Relaxed structures: TaCo2Al

Superlattices of TaCo2Al and TaNi2Al were built with (111) interfaces. Each has n planes of Co and then n of Ni, and n was varied. Each stands free: its atoms and lattice relaxed, so the two kinds of layer share one in-plane lattice. The two pure crystals are given unstrained, in the same structure.

TaCo2Al (Fm-3m), spin-polarized, relaxed in r2SCAN (our DFT code):
{"group": "Fm-3m", "cell": {"a": 5.921}, "sites": [["Al", "4b", 0, 0, 0.5], ["Co", "8c", 0.25, 0.25, 0.25], ["Ta", "4a", 0, 0, 0]]}

TaCo2Al (Fm-3m), spin-polarized, relaxed in HSE06 (our DFT code):
{"group": "Fm-3m", "cell": {"a": 5.939}, "sites": [["Al", "4b", 0, 0, 0.5], ["Co", "8c", 0.25, 0.25, 0.25], ["Ta", "4a", 0, 0, 0]]}

TaCoNiAl (F-43m), 1 + 1 superlattice, relaxed in PBEsol (our DFT code):
{"group": "F-43m", "cell": {"a": 5.898}, "sites": [["Al", "4b", 0, 0, 0.5], ["Co", "4d", 0.25, 0.25, 0.75], ["Ni", "4c", 0.25, 0.25, 0.25], ["Ta", "4a", 0, 0, 0]]}

TaCoNiAl (F-43m), 1 + 1 superlattice, relaxed in LDA (VASP):
{"group": "F-43m", "cell": {"a": 5.853}, "sites": [["Al", "4b", 0, 0, 0.5], ["Co", "4d", 0.25, 0.25, 0.75], ["Ni", "4c", 0.25, 0.25, 0.25], ["Ta", "4a", 0, 0, 0]]}

TaCoNiAl (F-43m), 1 + 1 superlattice, relaxed in HSE06 (our DFT code):
{"group": "F-43m", "cell": {"a": 5.901}, "sites": [["Al", "4b", 0, 0, 0.5], ["Co", "4c", 0.25, 0.25, 0.25], ["Ni", "4d", 0.25, 0.25, 0.75], ["Ta", "4a", 0, 0, 0]]}

TaCoNiAl (R-3m), 2 + 2 superlattice, spin-polarized, relaxed in PBEsol (our DFT code):
{"group": "R-3m", "cell": {"a": 4.167, "c": 20.475}, "sites": [["Al", "6c", 0, 0, 0.2498], ["Co", "6c", 0, 0, 0.3746], ["Ni", "6c", 0, 0, 0.1233], ["Ta", "3a", 0, 0, 0], ["Ta", "3b", 0, 0, 0.5]]}

TaCoNiAl (P3m1), 3 + 3 superlattice, spin-polarized, relaxed in PBEsol (our DFT code):
{"group": "P3m1", "cell": {"a": 4.177, "c": 10.207}, "sites": [["Al", "1a", 0, 0, 0.8346], ["Al", "1b", "1/3", "2/3", 0.4998], ["Al", "1c", "2/3", "1/3", 0.1657], ["Co", "1a", 0, 0, 0.0846], ["Co", "1b", "1/3", "2/3", 0.2486], ["Co", "1c", "2/3", "1/3", 0.9172], ["Ni", "1a", 0, 0, 0.5862], ["Ni", "1b", "1/3", "2/3", 0.7516], ["Ni", "1c", "2/3", "1/3", 0.4114], ["Ta", "1a", 0, 0, 0.3322], ["Ta", "1b", "1/3", "2/3", 0.0006], ["Ta", "1c", "2/3", "1/3", 0.6675]]}

TaNi2Al (Fm-3m), relaxed in r2SCAN (our DFT code):
{"group": "Fm-3m", "cell": {"a": 5.935}, "sites": [["Al", "4b", 0, 0, 0.5], ["Ni", "8c", 0.25, 0.25, 0.25], ["Ta", "4a", 0, 0, 0]]}

TaNi2Al (Fm-3m), relaxed in HSE06 (our DFT code):
{"group": "Fm-3m", "cell": {"a": 5.933}, "sites": [["Al", "4b", 0, 0, 0.5], ["Ni", "8c", 0.25, 0.25, 0.25], ["Ta", "4a", 0, 0, 0]]}
